Relaxed structures: AuCoS2

In AuCoS2, one Co atom in 7 was replaced by Mn, Ni or Rh. All runs used one cell of 28 atoms, in which the atoms and the lattice relaxed.

AuCoS2 (R-3m), relaxed in vdW-DF3-opt1 (Quantum ESPRESSO):
{"group": "R-3m", "cell": {"a": 3.324, "c": 20.702}, "sites": [["Au", "3b", 0, 0, 0.5], ["Co", "3a", 0, 0, 0], ["S", "6c", 0, 0, 0.3877]]}

Mn substituting for Co in AuCoS2 (R-3m), 1 in 7, spin-polarized, relaxed in r2SCAN (VASP):
{"group": "R-3", "cell": {"a": 8.938, "c": 20.841}, "sites": [["Au", "3b", 0, 0, 0.5], ["Au", "18f", 0.053, 0.7993, 0.1685], ["Co", "18f", 0.0457, 0.8098, 0.6669], ["Mn", "3a", 0, 0, 0], ["S", "6c", 0, 0, 0.3878], ["S", "18f", 0.0475, 0.8091, 0.279], ["S", "18f", 0.0505, 0.8006, 0.0578]]}

Mn substituting for Co in AuCoS2 (R-3m), 1 in 7, spin-polarized, relaxed in PBEsol (VASP) (doubtful):
{"group": "R-3", "cell": {"a": 8.769, "c": 20.671}, "sites": [["Au", "3b", 0, 0, 0.5], ["Au", "18f", 0.0521, 0.2502, 0.1681], ["Co", "18f", 0.0476, 0.2378, 0.6669], ["Mn", "3a", 0, 0, 0], ["S", "6c", 0, 0, 0.3872], ["S", "18f", 0.0481, 0.2391, 0.2794], ["S", "18f", 0.049, 0.2432, 0.0566]]}

Ni substituting for Co in AuCoS2 (R-3m), 1 in 7, spin-polarized, relaxed in r2SCAN (VASP):
{"group": "R-3", "cell": {"a": 8.9, "c": 20.729}, "sites": [["Au", "3b", 0, 0, 0.5], ["Au", "18f", 0.0506, 0.8045, 0.167], ["Co", "18f", 0.0469, 0.8095, 0.6668], ["Ni", "3a", 0, 0, 0], ["S", "6c", 0, 0, 0.388], ["S", "18f", 0.0476, 0.8092, 0.2784], ["S", "18f", 0.049, 0.8061, 0.0557]]}

Ni substituting for Co in AuCoS2 (R-3m), 1 in 7, spin-polarized, relaxed in PBEsol (VASP) (doubtful):
{"group": "R-3", "cell": {"a": 8.783, "c": 20.554}, "sites": [["Au", "3b", 0, 0, 0.5], ["Au", "18f", 0.0558, 0.2524, 0.1668], ["Co", "18f", 0.047, 0.2378, 0.6672], ["Ni", "3a", 0, 0, 0], ["S", "6c", 0, 0, 0.3869], ["S", "18f", 0.0483, 0.2392, 0.2789], ["S", "18f", 0.0497, 0.2427, 0.0549]]}

Rh substituting for Co in AuCoS2 (R-3m), 1 in 7, relaxed in r2SCAN (VASP):
{"group": "R-3", "cell": {"a": 8.957, "c": 20.721}, "sites": [["Au", "3b", 0, 0, 0.5], ["Au", "18f", 0.0489, 0.2443, 0.1673], ["Co", "18f", 0.0452, 0.2354, 0.6667], ["Rh", "3a", 0, 0, 0], ["S", "6c", 0, 0, 0.3882], ["S", "18f", 0.0465, 0.2378, 0.2787], ["S", "18f", 0.0498, 0.2474, 0.056]]}

Rh substituting for Co in AuCoS2 (R-3m), 1 in 7, relaxed in PBEsol (VASP):
{"group": "R-3", "cell": {"a": 8.852, "c": 20.534}, "sites": [["Au", "3b", 0, 0, 0.5], ["Au", "18f", 0.0525, 0.252, 0.1674], ["Co", "18f", 0.0449, 0.2352, 0.667], ["Rh", "3a", 0, 0, 0], ["S", "6c", 0, 0, 0.3871], ["S", "18f", 0.0469, 0.2387, 0.2793], ["S", "18f", 0.0506, 0.2492, 0.0554]]}

Rh substituting for Co in AuCoS2 (R-3m), 1 in 7, relaxed in vdW-DF3-opt1 (Quantum ESPRESSO):
{"group": "R-3", "cell": {"a": 8.876, "c": 20.735}, "sites": [["Au", "3b", 0, 0, 0.5], ["Au", "18f", 0.0498, 0.8027, 0.1675], ["Co", "18f", 0.045, 0.8099, 0.6668], ["Rh", "3a", 0, 0, 0], ["S", "6c", 0, 0, 0.3875], ["S", "18f", 0.0465, 0.8086, 0.2793], ["S", "18f", 0.0502, 0.8013, 0.0556]]}
